Computed properties of CoNi4 (Immm)

CoNi4 was built from FeNi4 (Immm) by replacing Fe by Co.

Our DFT code relaxed the cell in r2SCAN, with our DFT code's soft PAW datasets, plane waves to 500 eV, Gaussian smearing of 0.1 eV. A copy was also relaxed with the hybrid HSE06 (our DFT code) and PBEsol (our DFT code).

Computing times, on virtual CPUs of a shared AMD EPYC server
Method | k-points | One run
r2SCAN (our DFT code) | 15×15×15 | 2.5 min on 2 CPUs
PBEsol (our DFT code) | 15×15×15 | 1.7 min on 2 CPUs
SCAN (VASP) | 15×15×15 | not given
HSE06 (our DFT code) | 12×12×12 | 71 s on 16 CPUs
HISS (our DFT code) | 12×12×12 | 83 s on 16 CPUs
PBEsol+DMFT (w2dynamics) | 14×14×14 | not given
One run is the wall time to compute the 5-atom cell from scratch, at fixed geometry with those k-points, plus any analysis of its bands, orbitals and charges, which differs between methods. DMFT's k-points and times are for primitive cells, which can have fewer atoms, and one run covers its bands and all the iterations of its loop.

r2SCAN tends to overstate a metal's moments. HSE06 tends to make a metal's bands too wide and its moments too large, so a GGA is often nearer to measurement. The density of states is a broadened average over interpolated bands, and can be 20% or more from the value at the Fermi level itself. Bulk CoNi4 was computed with parallel spins. At its relaxed geometry under PBEsol, the lower of two antiparallel starts ends about 30 meV per magnetic atom higher, and no other order was tried.

The crystal is orthorhombic (Immm). Its primitive cell in JSON:
{"lattice_angstrom": [[0.0, 0.0, -2.4458], [0.0, -3.5216, 0.0], [-6.1233, 1.7608, 1.2229]], "species": ["Co", "Ni", "Ni", "Ni", "Ni"], "fractional": [[0.0, 0.0, 0.0], [0.7997, 0.7997, 0.5993], [0.2003, 0.2003, 0.4007], [0.5995, 0.5995, 0.1989], [0.4005, 0.4005, 0.8011]]}

Property | Method and value
Formation energy (eV/atom) | r2SCAN gives −0.007, HSE06 gives −0.128, PBEsol gives −0.004
Spin moment per atom (μB) | r2SCAN gives 0.95, HSE06 gives 1.13, PBEsol gives 0.84
Volume per atom (Å³) | r2SCAN gives 10.55, HSE06 gives 11.44, PBEsol gives 10.39
Bulk modulus (GPa) | PBEsol gives 234
Density of states at E_F (states/eV per atom) | r2SCAN gives 1.07, HSE06 gives 0.31, PBEsol gives 1.30

It has no band gap in r2SCAN, and the states at the Fermi level are mainly Ni d. It has none in HSE06 either. Dynamical mean-field theory (PBEsol+DMFT in w2dynamics; U = 7.3 eV and J = 0.88 eV on Co d; U = 8.5 eV and J = 0.93 eV on Ni d) describes the paramagnet at 600 K. Such results depend on U and J. The paramagnet is a metal whose quasiparticles are damped, so its mass enhancement is rough. It has a mass enhancement of 2.5 and unscreened d moments of up to 1.2 μB.

At 0 K, r2SCAN finds no imaginary vibration at the zone centre.